Relaxed structures: SrRu2Ge2

In SrRu2Ge2, one Ge atom in 10 was replaced by Al or As. All runs used one cell of 25 atoms, in which the atoms and the lattice relaxed.

SrRu2Ge2 (I4/mmm), relaxed in vdW-DF3-opt2 (Quantum ESPRESSO):
{"group": "I4/mmm", "cell": {"a": 4.303, "c": 10.211}, "sites": [["Ge", "4e", 0, 0, 0.3613], ["Ru", "4d", 0, 0.5, 0.25], ["Sr", "2a", 0, 0, 0]]}

Al substituting for Ge in SrRu2Ge2 (I4/mmm), 1 in 10, relaxed in r2SCAN (VASP):
{"group": "I4", "cell": {"a": 9.693, "c": 10.31}, "sites": [["Al", "2a", 0, 0, 0.8473], ["Ge", "2a", 0, 0, 0.562], ["Ge", "8c", 0.1001, 0.7006, 0.3421], ["Ge", "8c", 0.1006, 0.6994, 0.0554], ["Ru", "4b", 0, 0.5, 0.4485], ["Ru", "8c", 0.0988, 0.1986, 0.4494], ["Ru", "8c", 0.1012, 0.2027, 0.9518], ["Sr", "2a", 0, 0, 0.1979], ["Sr", "8c", 0.1008, 0.6987, 0.7002]]}

Al substituting for Ge in SrRu2Ge2 (I4/mmm), 1 in 10, relaxed in PBEsol (VASP):
{"group": "I4", "cell": {"a": 9.615, "c": 10.192}, "sites": [["Al", "2a", 0, 0, 0.8436], ["Ge", "2a", 0, 0, 0.5648], ["Ge", "8c", 0.1002, 0.7005, 0.3384], ["Ge", "8c", 0.1007, 0.6992, 0.0592], ["Ru", "4b", 0, 0.5, 0.4486], ["Ru", "8c", 0.0988, 0.1986, 0.4492], ["Ru", "8c", 0.1012, 0.2028, 0.9522], ["Sr", "2a", 0, 0, 0.1977], ["Sr", "8c", 0.1008, 0.6989, 0.7002]]}

Al substituting for Ge in SrRu2Ge2 (I4/mmm), 1 in 10, relaxed in vdW-DF3-opt2 (Quantum ESPRESSO):
{"group": "I4", "cell": {"a": 9.65, "c": 10.197}, "sites": [["Al", "2a", 0, 0, 0.8429], ["Ge", "2a", 0, 0, 0.565], ["Ge", "8c", 0.1001, 0.7006, 0.3384], ["Ge", "8c", 0.1007, 0.6992, 0.0592], ["Ru", "4b", 0, 0.5, 0.4485], ["Ru", "8c", 0.0988, 0.1986, 0.4493], ["Ru", "8c", 0.1013, 0.2031, 0.9523], ["Sr", "2a", 0, 0, 0.1977], ["Sr", "8c", 0.1008, 0.6987, 0.7001]]}

As substituting for Ge in SrRu2Ge2 (I4/mmm), 1 in 10, relaxed in r2SCAN (VASP):
{"group": "I4", "cell": {"a": 9.633, "c": 10.387}, "sites": [["As", "2a", 0, 0, 0.8419], ["Ge", "2a", 0, 0, 0.5506], ["Ge", "8c", 0.0995, 0.6999, 0.0603], ["Ge", "8c", 0.1001, 0.6992, 0.3417], ["Ru", "4b", 0, 0.5, 0.4507], ["Ru", "8c", 0.0992, 0.1981, 0.9497], ["Ru", "8c", 0.1012, 0.2016, 0.4497], ["Sr", "2a", 0, 0, 0.202], ["Sr", "8c", 0.0996, 0.7009, 0.6995]]}

As substituting for Ge in SrRu2Ge2 (I4/mmm), 1 in 10, relaxed in PBEsol (VASP):
{"group": "I4", "cell": {"a": 9.56, "c": 10.26}, "sites": [["As", "2a", 0, 0, 0.8386], ["Ge", "2a", 0, 0, 0.5551], ["Ge", "8c", 0.0993, 0.7001, 0.0634], ["Ge", "8c", 0.0999, 0.6995, 0.3385], ["Ru", "4b", 0, 0.5, 0.4506], ["Ru", "8c", 0.0993, 0.1981, 0.9493], ["Ru", "8c", 0.1012, 0.2015, 0.45], ["Sr", "2a", 0, 0, 0.202], ["Sr", "8c", 0.0997, 0.7007, 0.6995]]}

As substituting for Ge in SrRu2Ge2 (I4/mmm), 1 in 10, relaxed in vdW-DF3-opt2 (Quantum ESPRESSO):
{"group": "I4", "cell": {"a": 9.59, "c": 10.273}, "sites": [["As", "2a", 0, 0, 0.8378], ["Ge", "2a", 0, 0, 0.5544], ["Ge", "8c", 0.0993, 0.7002, 0.0637], ["Ge", "8c", 0.0999, 0.6994, 0.3384], ["Ru", "4b", 0, 0.5, 0.4507], ["Ru", "8c", 0.0993, 0.1982, 0.9495], ["Ru", "8c", 0.1013, 0.2017, 0.45], ["Sr", "2a", 0, 0, 0.2021], ["Sr", "8c", 0.0997, 0.7007, 0.6995]]}
